Relaxed structures: Pb2SSe

Films of Pb2SSe with (110) faces were cut to different thicknesses. Each has the bulk's composition, and bare surfaces. Indices refer to the conventional cell of the ordered crystal (P4mm). On the cubic axes of the simpler crystal in which S and Se aren't told apart, (110) is of the type {100}. The in-plane lattice was held at the bulk's, and all atoms relaxed.

Pb2SSe (P4mm), relaxed in PBE:
{"group": "P4mm", "cell": {"a": 4.326, "c": 6.149}, "sites": [["Pb", "1a", 0, 0, 0.2679], ["Pb", "1b", 0.5, 0.5, 0.7521], ["S", "1a", 0, 0, 0.736], ["Se", "1b", 0.5, 0.5, 0.244]]}

The (110) surface of Pb2SSe (P4mm), 9.2 Å film, relaxed in PBE:
12
Lattice="6.1427 0 0 0 6.1189 0 0 0 19.1298" pbc="T T F"
Se 4.719 0 6.53
Pb 4.4 3.059 6.573
Pb 1.458 0 6.708
S 1.688 3.059 6.656
S 1.57 0 9.565
Pb 4.569 0 9.565
Pb 1.535 3.059 9.565
Se 4.654 3.059 9.565
Pb 1.458 0 12.422
S 1.688 3.059 12.474
Se 4.719 0 12.6
Pb 4.4 3.059 12.557

The (110) surface of Pb2SSe (P4mm), 12.3 Å film, relaxed in PBE:
16
Lattice="6.1427 0 0 0 6.1189 0 0 0 22.1947" pbc="T T F"
Se 4.652 0 6.515
Pb 4.454 3.059 6.546
Pb 1.508 0 6.634
S 1.627 3.059 6.684
S 1.6 0 9.358
Pb 4.54 0 9.407
Pb 1.532 3.059 9.425
Se 4.659 3.059 9.416
Pb 1.532 0 12.77
Se 4.659 0 12.779
S 1.6 3.059 12.837
Pb 4.54 3.059 12.787
S 1.627 0 15.51
Pb 4.454 0 15.648
Pb 1.508 3.059 15.561
Se 4.652 3.059 15.68

The (110) surface of Pb2SSe (P4mm), 15.3 Å film, relaxed in PBE:
20
Lattice="6.1427 0 0 0 6.1189 0 0 0 25.2596" pbc="T T F"
Se 4.668 0 6.525
Pb 4.406 3.059 6.562
Pb 1.478 0 6.739
S 1.643 3.059 6.712
S 1.578 0 9.534
Pb 4.562 0 9.482
Pb 1.532 3.059 9.532
Se 4.652 3.059 9.483
Pb 1.513 0 12.63
Se 4.705 0 12.63
S 1.702 3.059 12.63
Pb 4.468 3.059 12.63
S 1.578 0 15.726
Pb 1.532 3.059 15.727
Pb 4.562 0 15.778
Se 4.652 3.059 15.777
Pb 1.478 0 18.521
S 1.643 3.059 18.548
Se 4.668 0 18.735
Pb 4.406 3.059 18.698

The (110) surface of Pb2SSe (P4mm), 18.4 Å film, relaxed in PBE:
24
Lattice="6.1427 0 0 0 6.1189 0 0 0 28.3245" pbc="T T F"
Se 4.643 0 6.484
Pb 4.429 3.059 6.534
Pb 1.495 0 6.651
S 1.621 3.059 6.686
S 1.584 0 9.392
Pb 4.548 0 9.406
Pb 1.525 3.059 9.443
Se 4.648 3.059 9.423
Pb 1.539 0 12.732
Se 4.673 0 12.665
Pb 4.51 3.059 12.682
S 1.641 3.059 12.779
S 1.641 0 15.545
Pb 4.51 0 15.643
Pb 1.539 3.059 15.593
Se 4.673 3.059 15.659
Pb 1.525 0 18.882
Se 4.648 0 18.901
S 1.584 3.059 18.933
Pb 4.548 3.059 18.919
S 1.621 0 21.638
Pb 1.495 3.059 21.673
Pb 4.429 0 21.79
Se 4.643 3.059 21.841
